Orthorhombic In6AlGaP2Sb6 from first principles

This crystal was modelled from In3GaAsSb3 (Amm2; itself made from InSb by substitution) by replacing As by P, then replacing 50% of the Ga by Al in an ordered pattern.

Structure relaxed by r2SCAN in the program VASP. Also run on that structure: the hybrid PBEsol0 (VASP). Relaxed separately: PBEsol (VASP).

Computing times, on virtual CPUs of a shared Intel Xeon server
Method | k-points | One run
r2SCAN (VASP) | 3×3×3 | 4.8 min on 4 CPUs
PBEsol (VASP) | 3×3×3 | 6.4 min on 1 CPU
MS2 (VASP) | 3×3×3 | 11 min on 1 CPU
PBEsol0 (VASP) | 2×2×2 | 6.4 min on 6 CPUs
One run is the wall time to compute the 16-atom cell from scratch, at fixed geometry with those k-points, plus any analysis of its bands, orbitals and charges, which differs between methods.

The formation energy's elemental references include orthorhombic P. A review of the runs doubts the band gap from PBEsol0 (VASP), as the run may have ended in a false, metastable or unconverged electronic or spin state.

Method | Band gap (eV) | Formation energy (eV/atom) | Volume per atom (Å³)
r2SCAN | 0.07 | −0.245 | 31.16
PBEsol0 | 0.24 | n/a | n/a
PBEsol | 0.00 | −0.087 | 30.77

The r2SCAN gap is so narrow that the bands may be crossed or inverted.

At 0 K, the machine-learned potential PET-MAD-S 1.6+D3(BJ) finds no imaginary vibration at the zone centre.

The crystal is orthorhombic (Imm2). Its primitive cell in POSCAR format:
In6AlGaP2Sb6
1.0
-8.8847 0 0
-4.4423 -4.4522 6.3015
-4.4423 4.4522 6.3015
Al Ga P In Sb
1 1 2 6 6
Direct
0.5 0.5 0.5
0.9998 0.5002 0.5002
0.8744 0.8757 0.8757
0.3743 0.8757 0.8757
0.0121 0.9879 0.9879
0.512 0.988 0.988
0.9937 0.9927 0.5202
0.4934 0.9927 0.5202
0.9937 0.5202 0.9927
0.4934 0.5202 0.9927
0.3794 0.3781 0.8631
0.8796 0.3785 0.8624
0.3794 0.8631 0.3781
0.8796 0.8624 0.3785
0.3668 0.3824 0.3824
0.8685 0.3824 0.3824

Al has 4 Sb at 2.64 to 2.68 Å; Ga has 4 Sb at 2.63 to 2.67 Å.